Si6Sn5Ge (P31m)

Si6Sn5Ge was built from SiGe (P-6m2; itself made from Ge by substitution) by replacing 83.3% of the Ge by Sn in an ordered pattern.

Structure relaxed by r2SCAN in our DFT code. Also run on that structure: the hybrid PBE0 (VASP). Relaxed separately: the machine-learned potential PET-OMat-S.

Computing times, on virtual CPUs of a shared Intel Xeon (Granite Rapids) server
Method | k-points | One run
r2SCAN (our DFT code) | 4×5×5 | 2.7 min on 1 CPU
r2SCAN (VASP) | 4×5×5 | not given
PBE0 (VASP) | 2×3×3 | not given
PET-OMat-S | n/a | under 1 s on 1 CPU
One run is the wall time to compute the 12-atom cell from scratch, at fixed geometry with those k-points, plus any analysis of its bands, orbitals and charges, which differs between methods.

The crystal is trigonal (P31m). Its primitive cell in extended XYZ format, in Å:
12
Lattice="0 0 6.9039 0 7.2365 0 -6.267 3.6182 0" pbc="T T T"
Si -4.065 4.889 5.701
Si -0.113 4.889 5.701
Si -2.089 8.313 5.701
Si -4.142 4.845 1.167
Si -0.036 4.845 1.167
Si -2.089 8.402 1.167
Sn 0 2.412 2.025
Sn -2.089 6.03 2.197
Sn -4.178 2.412 2.025
Sn 0 2.412 4.848
Sn -4.178 2.412 4.848
Ge -2.089 6.03 4.878

Band gap (eV): r2SCAN gives 0.34, PBE0 gives 1.29
Formation energy (eV/atom): r2SCAN gives 0.124, PET-OMat-S gives 0.120
Volume per atom (Å³): r2SCAN gives 26.09, PET-OMat-S gives 26.82
Bulk modulus (GPa): r2SCAN gives 66, PET-OMat-S gives 55

In r2SCAN the valence edge is mainly Si p and Sn p.

At 0 K, r2SCAN finds no imaginary vibration at the zone centre. In r2SCAN it is unstable against its elements.